Relaxed structures: TiTaN

The amount of Zr in TiTaN was varied, by putting it in place of one Ti atom in cells of 27, 18 and 12 atoms. In each cell the atoms and the lattice relaxed.

Zr substituting for Ti in TiTaN (P3m1), 11.1% Zr, relaxed in r2SCAN:
{"group": "R3m", "cell": {"a": 9.127, "c": 14.604}, "sites": [["N", "9b", 0.2196, 0.4393, 0.4152], ["N", "9b", 0.2213, 0.1107, 0.0807], ["N", "9b", 0.2222, 0.4444, 0.0795], ["Ta", "9b", 0.1099, 0.5549, 0.1669], ["Ta", "9b", 0.1104, 0.5552, 0.503], ["Ta", "9b", 0.1105, 0.5552, 0.8362], ["Ti", "3a", 0, 0, 0.001], ["Ti", "3a", 0, 0, 0.3332], ["Ti", "18c", 0.0011, 0.3364, 0.667], ["Zr", "3a", 0, 0, 0.6631]]}

Zr substituting for Ti in TiTaN (P3m1), 11.1% Zr, relaxed in PBEsol:
{"group": "R3m", "cell": {"a": 9.092, "c": 14.491}, "sites": [["N", "9b", 0.2197, 0.4395, 0.4151], ["N", "9b", 0.2213, 0.1107, 0.0807], ["N", "9b", 0.2222, 0.4444, 0.0795], ["Ta", "9b", 0.1101, 0.5551, 0.1664], ["Ta", "9b", 0.1104, 0.5552, 0.8357], ["Ta", "9b", 0.1104, 0.5552, 0.5024], ["Ti", "3a", 0, 0, 0.0016], ["Ti", "3a", 0, 0, 0.3337], ["Ti", "18c", 0.0011, 0.3363, 0.6676], ["Zr", "3a", 0, 0, 0.6633]]}

Zr substituting for Ti in TiTaN (P3m1), 16.7% Zr, relaxed in r2SCAN:
{"group": "P31m", "cell": {"a": 5.283, "c": 9.761}, "sites": [["N", "3c", 0, 0.6587, 0.3748], ["N", "3c", 0, 0.6683, 0.882], ["Ta", "3c", 0, 0.3324, 0.244], ["Ta", "3c", 0, 0.3384, 0.7505], ["Ti", "1a", 0, 0, 0.9988], ["Ti", "2b", "1/3", "2/3", 0.0012], ["Ti", "2b", "1/3", "2/3", 0.4979], ["Zr", "1a", 0, 0, 0.506]]}

Zr substituting for Ti in TiTaN (P3m1), 16.7% Zr, relaxed in PBEsol:
{"group": "P31m", "cell": {"a": 5.263, "c": 9.684}, "sites": [["N", "3c", 0, 0.6588, 0.3749], ["N", "3c", 0, 0.6685, 0.8822], ["Ta", "3c", 0, 0.332, 0.2448], ["Ta", "3c", 0, 0.3383, 0.7515], ["Ti", "1a", 0, 0, 0.9979], ["Ti", "2b", "1/3", "2/3", 0.0001], ["Ti", "2b", "1/3", "2/3", 0.4965], ["Zr", "1a", 0, 0, 0.5054]]}

Zr substituting for Ti in TiTaN (P3m1), 25% Zr, relaxed in r2SCAN:
12
Lattice="-3.0627 0.0041 4.9064 3.0627 0.0041 4.9064 3.0627 5.3011 0.0044" pbc="T T T"
Ta 0 1.776 2.399
Ta 1.538 4.411 2.453
N -1.568 0.911 3.696
N 1.568 0.911 3.696
N 0 3.534 3.728
N 3.063 3.49 3.716
Ti -1.522 2.654 4.895
Ti 1.522 2.654 4.895
Zr 0 0.007 4.961
Ta 0 1.789 7.341
Ta 1.524 4.415 7.359
Ti 3.063 5.303 9.808

Zr substituting for Ti in TiTaN (P3m1), 25% Zr, relaxed in PBEsol:
12
Lattice="-3.0513 0.0049 4.8676 3.0513 0.0049 4.8676 3.0513 5.2807 0.0054" pbc="T T T"
Ta 0 1.77 2.392
Ta 1.532 4.396 2.445
N -1.561 0.908 3.668
N 1.561 0.908 3.668
N 0 3.521 3.701
N 3.051 3.478 3.687
Ti 1.517 2.643 4.844
Zr 0 0.006 4.916
Ta 0 1.784 7.289
Ta 1.519 4.401 7.313
Ti 1.534 2.648 9.712
Ti 3.051 5.286 9.718
